Relaxed structures: HfZrGe2O8

One point defect at a time was put into HfZrGe2O8: Ge vacancy (site 1 of 2); Hf-on-Ge antisite (site 2 of 2); Cu interstitial. The perfect cell has 24 atoms. Its lattice was held, and the atoms relaxed.

A neutral Hf-on-Ge antisite (site 2 of 2) in HfZrGe2O8 (I-4), 24-atom cell, relaxed in PBE (GPAW):
24
Lattice="-2.4558 -2.4558 -5.3237 2.4558 2.4558 -5.3237 4.9115 -4.9115 0" pbc="T T T"
Hf 2.456 -2.456 -10.603
O 3.453 -3.982 -9.692
O 1.458 -0.929 -9.692
Zr 2.463 -4.847 -7.98
Zr 2.448 -0.064 -7.98
O 4.031 -3.704 -7.101
O 0.881 -1.208 -7.101
O 3.385 -5.919 -6.311
O 1.527 1.007 -6.311
O 1.574 -3.78 -6.184
O 3.338 -1.131 -6.184
Hf 0 0 -5.376
Ge 2.456 -2.456 -5.301
O 3.77 -3.346 -4.428
O 1.142 -1.566 -4.428
O 3.689 -5.868 -3.642
O 1.223 0.957 -3.642
O 1.225 -4.013 -3.525
O 3.687 -0.898 -3.525
Ge 2.502 -4.915 -2.668
Ge 2.409 0.004 -2.668
O 3.427 -3.703 -1.707
O 1.484 -1.208 -1.707
Hf 0 0 -0.014

A neutral Cu interstitial in HfZrGe2O8 (I-4), 24-atom cell, relaxed in PBE (GPAW):
25
Lattice="-2.4558 -2.4558 -5.3237 2.4558 2.4558 -5.3237 4.9115 -4.9115 0" pbc="T T T"
Hf 2.456 -2.456 -10.596
O 3.398 -4.109 -9.798
O 1.513 -0.802 -9.798
Cu 0 0 -8.619
Zr 2.387 -4.823 -7.967
Zr 2.524 -0.088 -7.967
O 4.063 -3.659 -7.082
O 0.849 -1.252 -7.082
O 3.336 -5.84 -6.232
O 1.557 -3.737 -6.218
O 3.355 -1.174 -6.218
O 1.575 0.928 -6.232
Ge 2.456 -2.456 -5.325
Hf 0 0 -5.286
O 3.705 -3.356 -4.391
O 1.206 -1.555 -4.391
O 1.197 -4.078 -3.571
O 3.714 -0.833 -3.571
O 3.856 -5.738 -3.465
O 1.056 0.826 -3.465
Ge 2.519 -4.823 -2.648
Ge 2.392 -0.089 -2.648
O 3.369 -3.573 -1.717
O 1.542 -1.339 -1.717
Ge 0 0 -0.298
